CaBi2O4 (R-3m)

This crystal was derived from SrBi2O4 (R-3m) by replacing Sr by Ca.

Method
The geometry is from r2SCAN+rVV10 (our DFT code, 500 eV cutoff) under symmetry constraints. Single-point runs followed with the hybrid HSE06 (our DFT code) and the hybrid DD-r2SCANH (our DFT code). Values from rVV10 (our DFT code) follow a separate relaxation.

Computing times, on virtual CPUs of a shared Intel Xeon server
Method | k-points | One run
r2SCAN+rVV10 (our DFT code) | 7×7×7 | 2 min on 1 CPU
rVV10 (our DFT code) | 7×7×7 | 81 s on 1 CPU
r2SCAN (VASP) | 7×7×7 | not given
HSE06 (our DFT code) | 4×4×4 | 1.9 min on 1 CPU
DD-r2SCANH (our DFT code) | 4×4×4 | 2.5 min on 1 CPU
One run is the wall time to compute the 7-atom cell from scratch, at fixed geometry with those k-points, plus any analysis of its bands, orbitals and charges, which differs between methods. One run of DD-r2SCANH (our DFT code) leaves out the run for its permittivity.

Spin-orbit coupling is left out of the properties listed below, though the crystal holds Bi. DD-r2SCANH is a dielectric-dependent global hybrid on r2SCAN, whose share of exact exchange is 1/ε∞. By the cell's electronic permittivity in r2SCAN, 1/ε∞ is 22.1%.

Structure
The crystal is trigonal (R-3m). Its primitive cell in POSCAR format:
CaBi2O4
1.0
1.9559 3.3878 0
-3.9118 0 0
1.9559 -1.1293 9.5864
O Ca Bi
4 1 2
Direct
0.9006 0.8012 0.7018
0.0994 0.1988 0.2982
0.7003 0.4006 0.1009
0.2997 0.5994 0.8991
0 0 0
0.7699 0.5399 0.3098
0.2301 0.4601 0.6902

Ca has 8 O at 2.46 to 2.86 Å; Bi has 4 O at 2.00 to 2.26 Å.

Properties
Property | Method and value
Band gap (eV) | r2SCAN+rVV10 gives 2.55, HSE06 gives 3.20, rVV10 gives 2.22, DD-r2SCANH gives 3.87
Formation energy (eV/atom) | r2SCAN+rVV10 gives −1.823, rVV10 gives −1.829
Volume per atom (Å³) | r2SCAN+rVV10 gives 18.15, rVV10 gives 18.85
Harmonic-mean electron mass (m_e) | r2SCAN+rVV10 gives 1.194, rVV10 gives 1.795
Harmonic-mean hole mass (m_e) | r2SCAN+rVV10 gives 2.41, rVV10 gives 1.38
Highest TO phonon at Γ (cm⁻¹) | r2SCAN+rVV10 gives 699, rVV10 gives 637

In r2SCAN+rVV10 the gap is indirect; the valence edge is mainly O p; the conduction edge is mainly Bi p and O p.

Stability
At 0 K, r2SCAN+rVV10 finds no imaginary vibration at the zone centre, though rVV10 finds almost no stiffness against one strain.